Relaxed structures: Ti3NbCN3

One point defect at a time was put into Ti3NbCN3: N-on-C antisite; Ti vacancy (site 1 of 3). The perfect cell has 32 atoms. Its lattice was held, and the atoms relaxed.

Ti3NbCN3 (R3m), relaxed in PBE (VASP):
{"group": "R3m", "cell": {"a": 3.048, "c": 29.973}, "sites": [["C", "3a", 0, 0, 0.6226], ["N", "3a", 0, 0, 0.1257], ["N", "3a", 0, 0, 0.3784], ["N", "3a", 0, 0, 0.8732], ["Nb", "3a", 0, 0, 0.9991], ["Ti", "3a", 0, 0, 0.2495], ["Ti", "3a", 0, 0, 0.4992], ["Ti", "3a", 0, 0, 0.7523]]}

A neutral N-on-C antisite in Ti3NbCN3 (R3m), 32-atom cell, relaxed in PBE (VASP):
{"group": "R3m", "cell": {"a": 6.096, "c": 29.973}, "sites": [["C", "9b", 0.1669, 0.3339, 0.2111], ["N", "3a", 0, 0, 0.1213], ["N", "3a", 0, 0, 0.3744], ["N", "3a", 0, 0, 0.6264], ["N", "3a", 0, 0, 0.8772], ["N", "9b", 0.0003, 0.5001, 0.3743], ["N", "9b", 0.0015, 0.5007, 0.6265], ["N", "9b", 0.1675, 0.3349, 0.4552], ["Nb", "3a", 0, 0, 0.5007], ["Nb", "9b", 0.171, 0.342, 0.8342], ["Ti", "3a", 0, 0, 0.0007], ["Ti", "3a", 0, 0, 0.251], ["Ti", "3a", 0, 0, 0.7476], ["Ti", "9b", 0.0005, 0.5002, 0.0008], ["Ti", "9b", 0.0039, 0.502, 0.2503], ["Ti", "9b", 0.1668, 0.3336, 0.0811]]}

A neutral Ti vacancy (site 1 of 3) in Ti3NbCN3 (R3m), 32-atom cell, relaxed in PBE (VASP):
{"group": "R3m", "cell": {"a": 6.096, "c": 29.973}, "sites": [["C", "3a", 0, 0, 0.3769], ["C", "9b", 0.0029, 0.5015, 0.3769], ["N", "3a", 0, 0, 0.1272], ["N", "3a", 0, 0, 0.6216], ["N", "3a", 0, 0, 0.8748], ["N", "9b", 0.0107, 0.5054, 0.6232], ["N", "9b", 0.1676, 0.3351, 0.4602], ["N", "9b", 0.1733, 0.3466, 0.2064], ["Nb", "3a", 0, 0, 0.0024], ["Nb", "9b", 0.0058, 0.5029, 0.9992], ["Ti", "3a", 0, 0, 0.4978], ["Ti", "3a", 0, 0, 0.7506], ["Ti", "9b", 0.1667, 0.3334, 0.0838], ["Ti", "9b", 0.1676, 0.3353, 0.5814], ["Ti", "9b", 0.1701, 0.3403, 0.8361]]}
